Relaxed structures from a DFT study of Ta on Nb's site in Nb2O5 (C2/c)

They can include metastable forms and reference structures, such as a clean host or a free molecule. Learned potentials proposed many of the starting structures, and made any amorphous part.

A periodic cell (Nb19O50Ta, charge +1, net moment 1 μB), relaxed in DD-RSH-CAM:
70
Lattice="6.3972 -7.3394 0.0298 -7.8231 -2.4465 5.3619 -4.9713 -7.3394 -5.4214" pbc="T T T"
Nb -0.757 -13.487 -4.073
O -5.346 -6.744 -4.06
Nb -3.516 -11.041 -4.042
Ta -3.632 -5.944 -3.905
O -1.734 -15.012 -3.363
O -1.719 -10.1 -3.395
O 2.126 -11.883 -2.79
O -4.211 -9.534 -2.822
O -0.76 -12.474 -2.619
O -7.165 -10.053 -2.642
O -0.743 -7.601 -2.616
O -3.267 -7.003 -2.085
O -3.236 -11.911 -2.036
O 3.167 -9.453 -1.973
O -6.042 -12.834 -1.386
Nb -1.458 -10.999 -1.377
Nb -7.856 -8.546 -1.409
Nb -4.233 -8.543 -1.361
Nb -1.423 -6.084 -1.388
Nb -4.25 -13.441 -1.34
O 0.357 -10.354 -1.327
O -6.057 -7.982 -1.344
Nb 2.177 -6.093 -1.34
O 0.367 -5.489 -1.35
Nb 2.148 -10.891 -1.235
O -2.427 -14.368 -0.701
O -8.839 -11.919 -0.731
O -2.455 -9.473 -0.71
O 3.959 -7.019 -0.662
O -2.442 -4.574 -0.708
O -4.91 -14.915 -0.112
O -4.92 -10.06 -0.135
O 1.485 -7.596 -0.088
O -4.917 -5.156 -0.146
O 1.498 -2.645 -0.058
O -7.87 -14.429 0.053
O -1.467 -11.98 0.09
O -7.999 -9.56 0.076
O -1.481 -7.097 0.065
O -1.464 -2.195 0.1
O -10.358 -10.087 0.635
O -3.949 -7.679 0.636
O -3.928 -12.556 0.658
O 2.444 -5.213 0.687
O -3.955 -2.775 0.653
O -6.693 -11.681 1.347
Nb -8.448 -11.092 1.317
Nb -4.882 -11.025 1.339
O -0.353 -9.197 1.336
Nb -2.146 -8.588 1.304
O -6.747 -6.763 1.3
Nb -4.935 -6.165 1.306
Nb -8.532 -6.146 1.29
O -0.339 -4.303 1.339
Nb -2.143 -3.716 1.321
Nb 1.433 -8.564 1.385
O -3.148 -10.114 1.997
O -9.57 -7.664 1.978
O -3.163 -5.223 1.985
O -5.66 -4.663 2.515
O -5.63 -9.538 2.566
O 0.758 -7.093 2.606
O -8.579 -5.151 2.749
O -2.184 -7.592 2.763
O -4.664 -7.023 3.341
O -4.677 -2.15 3.348
Nb -2.848 -10.983 4.033
Nb -2.874 -6.101 4.008
Nb -5.654 -3.691 3.971
O -7.449 -3.059 4
